Relaxed structures: CrTaO4

In CrTaO4, a fraction x of the Ta atoms was replaced by Nb. Every composition used one cell of 12 atoms with 2 of these sites, and the atoms and the lattice relaxed.

CrNbO4 (I41md), spin-polarized, relaxed in PBEsol (Quantum ESPRESSO):
{"group": "I4_1md", "cell": {"a": 6.571, "c": 5.939}, "sites": [["Cr", "4a", 0, 0, 0.7485], ["Nb", "4a", 0, 0, 0.2364], ["O", "8b", 0, 0.1951, 0.5037], ["O", "8b", 0, 0.2022, 0.0039]]}
